Magnetic moments of Li3Ni3MnO8 (C2/m)

The starting structure is Materials Project mp-753219.

VASP relaxed the atoms and the lattice in PBE+U, with PBE PAW potentials (Li_sv, O, Mn_pv, Ni_pv), a 520 eV cutoff, Gaussian smearing of 0.05 eV, U = 3.9 eV on Mn d, U = 6.2 eV on Ni d and 5×5×5 k-points along the computed cell's own vectors. r2SCAN was run once at that geometry, with no U, from the same starting spins. The spins are collinear and spin–orbit coupling is left out, so no moment has an orbital part. An atom's moment is the part within a sphere round it, so the atoms' moments needn't add up to the cell's. In a test, such moments on V to Ni lay typically 0.2 to 0.4 μB from measured ordered moments. In a test, a search of spin orders like the one below ended with antiparallel spins for three in four known antiferromagnets, and with parallel ones for seven in eight ferromagnets.

Computing times, on virtual CPUs of a shared Intel Xeon server
Method | k-points | Work | Runs | Total CPU time
PBE+U (VASP) | 5×5×5 | 1 cell of 15 atoms, relaxed | 10 | 4.4 h
r2SCAN (VASP) | 5×5×5 | 1 cell of 15 atoms, fixed geometry | 1 | 60 min
A total includes any relaxation, mostly from another method's geometry, and further runs for band edges, spin states, other properties or references, whose cells and meshes can differ.

In a metal, r2SCAN tends to overstate moments. The PBE+U formation energy is against the pure elements, each relaxed by the same method but with no U on Mn or Ni. It includes the fitted corrections of Wang et al. (2021) that the Materials Project uses: −0.687 eV for each O, −1.668 eV for each Mn and −2.541 eV for each Ni. In a test on known compounds, such values lay typically 0.05 eV per atom from measured enthalpies, and over 0.18 in one case of ten. It doesn't show whether the crystal is stable against other compounds.

The crystal is monoclinic (C2/m). Its 15-atom cell in POSCAR format:
Li3Ni3MnO8
1.0
5.0941 -2.85 0.0072
5.0941 2.85 0.0072
-3.3141 0 4.7982
Li O Mn Ni
3 8 1 3
Direct
0.5 0 0.5
0 0.5 0.5
0 0 0.5
0.269 0.269 0.7771
0.2424 0.7563 0.7799
0.7765 0.7765 0.792
0.7563 0.2424 0.7799
0.2437 0.7576 0.2201
0.2235 0.2235 0.208
0.7576 0.2437 0.2201
0.731 0.731 0.2229
0.5 0.5 0
0.5 0 0
0 0 0
0 0.5 0

Spin moments in μB, in the same order of atoms:
PBE+U: 0.00 0.00 0.00 −0.07 −0.02 −0.13 −0.02 −0.02 −0.13 −0.02 −0.07 3.12 1.61 0.15 1.61
r2SCAN: 0.00 0.00 0.00 0.03 0.06 −0.01 0.06 0.06 −0.01 0.06 0.03 2.89 1.36 −0.01 1.36

Net spin moment of the 15-atom cell: PBE+U gives 6.00 μB, r2SCAN gives 6.00 μB
Formation energy: PBE+U gives −1.603 eV/atom
Volume: PBE+U gives 9.30 Å³ per atom

In PBE+U the state given has parallel spins, and no gap or one of under 0.1 eV. Its spins started with sizes of 5 μB on Mn and 3 μB on Ni. The crystal was first relaxed from a start with parallel spins, and two other patterns of signs were then tried at that geometry. The first state is the one given. The nearest other had antiparallel spins that cancel, and lay 11 meV per atom of Mn or Ni above it. An order that wasn't tried may lie lower. The relaxation kept the symmetry of the atoms and their starting spins. Any distortions of under 0.02 Å were then averaged out.